Relaxed structures: ZrPdGe

The crystal structure of ZrPdGe was changed from Pnma to P-6m2 or P63mc. The composition was held, and the atoms and the lattice relaxed within each structure's symmetry.

ZrPdGe (Pnma), relaxed in OFR2 (VASP):
{"group": "Pnma", "cell": {"a": 6.662, "b": 3.948, "c": 7.697}, "sites": [["Ge", "4c", 0.2485, 0.75, 0.6225], ["Pd", "4c", 0.1409, 0.25, 0.4386], ["Zr", "4c", 0.0301, 0.25, 0.8149]]}

ZrPdGe (Pnma), relaxed in r2SCAN+SOC (our DFT code):
{"group": "Pnma", "cell": {"a": 6.708, "b": 3.963, "c": 7.733}, "sites": [["Ge", "4c", 0.2478, 0.75, 0.6227], ["Pd", "4c", 0.1412, 0.25, 0.4386], ["Zr", "4c", 0.0297, 0.25, 0.815]]}

ZrPdGe (Pnma), relaxed in HSE06 (our DFT code):
{"group": "Pnma", "cell": {"a": 6.698, "b": 3.956, "c": 7.71}, "sites": [["Ge", "4c", 0.2483, 0.75, 0.6228], ["Pd", "4c", 0.1415, 0.25, 0.4389], ["Zr", "4c", 0.0293, 0.25, 0.8147]]}

ZrPdGe (Pnma), relaxed in AM05 (SIESTA):
{"group": "Pnma", "cell": {"a": 6.632, "b": 3.941, "c": 7.703}, "sites": [["Ge", "4c", 0.2483, 0.75, 0.623], ["Pd", "4c", 0.1408, 0.25, 0.4392], ["Zr", "4c", 0.0305, 0.25, 0.8151]]}

ZrPdGe (P-6m2), unstable to distortion according to a learned potential, relaxed in r2SCAN (our DFT code):
{"group": "P-6m2", "cell": {"a": 4.345, "c": 3.161}, "sites": [["Ge", "1f", "2/3", "1/3", 0.5], ["Pd", "1d", "1/3", "2/3", 0.5], ["Zr", "1a", 0, 0, 0]]}

ZrPdGe (P-6m2), unstable to distortion according to a learned potential, relaxed in PBEsol (our DFT code):
{"group": "P-6m2", "cell": {"a": 4.323, "c": 3.119}, "sites": [["Ge", "1f", "2/3", "1/3", 0.5], ["Pd", "1d", "1/3", "2/3", 0.5], ["Zr", "1a", 0, 0, 0]]}

ZrPdGe (P-6m2), unstable to distortion according to a learned potential, relaxed in HSE06 (our DFT code):
{"group": "P-6m2", "cell": {"a": 4.365, "c": 3.101}, "sites": [["Ge", "1f", "2/3", "1/3", 0.5], ["Pd", "1d", "1/3", "2/3", 0.5], ["Zr", "1a", 0, 0, 0]]}

ZrPdGe (P63mc), relaxed in PBEsol (our DFT code):
{"group": "P6_3mc", "cell": {"a": 4.269, "c": 6.569}, "sites": [["Ge", "2b", "1/3", "2/3", 0.7757], ["Pd", "2b", "1/3", "2/3", 0.1831], ["Zr", "2a", 0, 0, 0.4996]]}

ZrPdGe (P63mc), relaxed in OFR2 (VASP):
{"group": "P6_3mc", "cell": {"a": 4.273, "c": 6.626}, "sites": [["Ge", "2b", "1/3", "2/3", 0.7779], ["Pd", "2b", "1/3", "2/3", 0.1794], ["Zr", "2a", 0, 0, 0.0011]]}

ZrPdGe (P63mc), relaxed in r2SCAN+SOC (our DFT code):
{"group": "P6_3mc", "cell": {"a": 4.288, "c": 6.688}, "sites": [["Ge", "2b", "1/3", "2/3", 0.7787], ["Pd", "2b", "1/3", "2/3", 0.1788], ["Zr", "2a", 0, 0, 0.0009]]}

ZrPdGe (P63mc), relaxed in HSE06 (our DFT code):
{"group": "P6_3mc", "cell": {"a": 4.278, "c": 6.663}, "sites": [["Ge", "2b", "1/3", "2/3", 0.7784], ["Pd", "2b", "1/3", "2/3", 0.18], ["Zr", "2a", 0, 0, 0]]}

ZrPdGe (P63mc), relaxed in HISS+SOC (our DFT code):
{"group": "P6_3mc", "cell": {"a": 4.263, "c": 6.665}, "sites": [["Ge", "2b", "1/3", "2/3", 0.7792], ["Pd", "2b", "1/3", "2/3", 0.1804], ["Zr", "2a", 0, 0, 0.4987]]}

ZrPdGe (P63mc), relaxed in AM05 (SIESTA):
{"group": "P6_3mc", "cell": {"a": 4.279, "c": 6.548}, "sites": [["Ge", "2b", "1/3", "2/3", 0.7753], ["Pd", "2b", "1/3", "2/3", 0.1845], ["Zr", "2a", 0, 0, 0.4987]]}
